La4Hf3ZrO14 (R-3m)

La4Hf3ZrO14 was modelled from La2Zr2O7 (Fd-3m) by replacing 75% of the Zr by Hf in an ordered pattern.

How was it computed?
The DFT code relaxed the cell in PBE, with the DFT code's soft PAW datasets, plane waves to 420 eV, Gaussian smearing of 0.02 eV. A copy was also relaxed with the machine-learned potential MACE-MPA-0 and r2SCAN.

Computing times, on virtual CPUs of a shared Intel Xeon (Granite Rapids) server
Method | k-points | One run
PBE | 3×3×3 | 2.4 min on 1 CPU
r2SCAN | 3×3×3 | 93 s on 1 CPU
MACE-MPA-0 | n/a | 2.5 s on 1 CPU
One run is the wall time to compute the 22-atom cell from scratch, at fixed geometry with those k-points, plus any analysis of its bands, orbitals and charges, which differs between methods.

Where are the atoms?
data_La4Hf3ZrO14
_symmetry_space_group_name_H-M 'R-3m'
_symmetry_Int_Tables_number 166
_cell_length_a 7.665
_cell_length_b 7.665
_cell_length_c 18.766
_cell_angle_alpha 90
_cell_angle_beta 90
_cell_angle_gamma 120
loop_
_atom_site_label
_atom_site_fract_x
_atom_site_fract_y
_atom_site_fract_z
O1 0 0 0.3751
O2 0.2758 0.1379 0.0564
O3 0.1369 0.2738 0.1931
Hf1 0 0.5 0.5
Zr1 0 0 0
La1 0 0.5 0
La2 0 0 0.5

La has 8 O at 2.34 to 2.66 Å; Hf has 6 O at 2.10 Å; Zr has 6 O at 2.11 Å.

What does the calculation predict?
Property | PBE | MACE-MPA-0 | r2SCAN
Band gap (eV) | 4.15 | n/a | 4.70
Formation energy (eV/atom) | −3.521 | −3.742 | −3.838
Volume per atom (Å³) | 14.47 | 14.41 | 14.25
Bulk modulus (GPa) | 160 | 170 | 174
Harmonic-mean electron mass (m_e) | n/a | n/a | 2.634
Harmonic-mean hole mass (m_e) | 0.77 | n/a | 0.83
Shear modulus (GPa) | 86 | 86 | 93

In PBE the gap is nearly direct; the valence edge is mainly O p; the conduction edge is mainly La f and La d.

What is known of its stability?
At 0 K, PBE finds no imaginary vibration at the zone centre.